Li3SeS2 (P4/mmm)

Li3SeS2 was built from Na3SeS2 (C2/m; itself made from NaS by substitution) by replacing Na by Li.

Structure relaxed by PBE in the program VASP. Relaxed separately: the machine-learned potential MACE-MPA-0.

Computing times, on virtual CPUs of a shared server
Method | k-points | One run
PBE (VASP) | 14×14×14 | 3.5 min on 1 CPU
MACE-MPA-0 | n/a | under 1 s on 1 CPU
One run is the wall time to compute the 6-atom cell from scratch, at fixed geometry with those k-points, plus any analysis of its bands, orbitals and charges, which differs between methods.

A machine-learned potential finds that this structure, once disturbed, distorts and gains at least 151 meV per atom. The density of states is a broadened average over interpolated bands, and can be 20% or more from the value at the Fermi level itself. The formation energy's elemental references include the S8 molecule.

Formation energy (eV/atom): PBE gives −0.711, MACE-MPA-0 gives −0.726
Volume per atom (Å³): PBE gives 15.92, MACE-MPA-0 gives 15.66
Density of states at E_F (states/eV per atom): PBE gives 0.31

It has no band gap in PBE, and the states at the Fermi level are mainly S p and Se p.

At 0 K, MACE-MPA-0 finds it unstable, with imaginary vibration at the zone centre (down to 38i cm⁻¹).

The crystal is tetragonal, P4/mmm (No. 123), with a = 2.948 Å, c = 10.989 Å. Its sites are Li 1a (0, 0, 0), 2g (0, 0, 0.3032); S 2h (1/2, 1/2, 0.1609); Se 1d (1/2, 1/2, 1/2).